Computed properties of ScTiIr6B (F-43m)

ScTiIr6B was built from ScNbIr6B (F-43m; itself made from Zr2Ir6B by substitution) by replacing Nb by Ti.

Method
VASP relaxed the cell in PBE, with PBE PAW potentials (B, Sc_sv, Ti_sv, Ir), a 520 eV cutoff, Gaussian smearing of 0.1 eV. A copy was also relaxed with the machine-learned potential MACE-MPA-0.

Computing times, on virtual CPUs of a shared server
Method | k-points | One run
PBE (VASP) | 8×8×8 | 2.5 min on 1 CPU
MACE-MPA-0 | n/a | under 1 s on 1 CPU
One run is the wall time to compute the 9-atom cell from scratch, at fixed geometry with those k-points, plus any analysis of its bands, orbitals and charges, which differs between methods.

The density of states is a broadened average over interpolated bands, and can be 20% or more from the value at the Fermi level itself.

Structure
The crystal is cubic (F-43m). Its primitive cell in extended XYZ format, in Å:
9
Lattice="4.0018 -4.0018 0 4.0018 0 4.0018 0 -4.0018 4.0018" pbc="T T T"
B 0 0 0
Sc 6.003 -6.003 6.003
Ti 2.001 -2.001 2.001
Ir 4.002 -5.93 4.002
Ir 4.002 -4.002 2.073
Ir 2.073 -4.002 4.002
Ir 4.002 -2.073 4.002
Ir 4.002 -4.002 5.93
Ir 5.93 -4.002 4.002

Properties
Property | PBE | MACE-MPA-0
Formation energy (eV/atom) | −0.736 | −0.724
Volume per atom (Å³) | 14.24 | 14.23
Bulk modulus (GPa) | n/a | 283
Density of states at E_F (states/eV per atom) | 0.34 | n/a

It has no band gap in PBE, and the states at the Fermi level are mainly Ir d.

Stability
At 0 K, MACE-MPA-0 finds no imaginary vibration in a supercell of 72 atoms.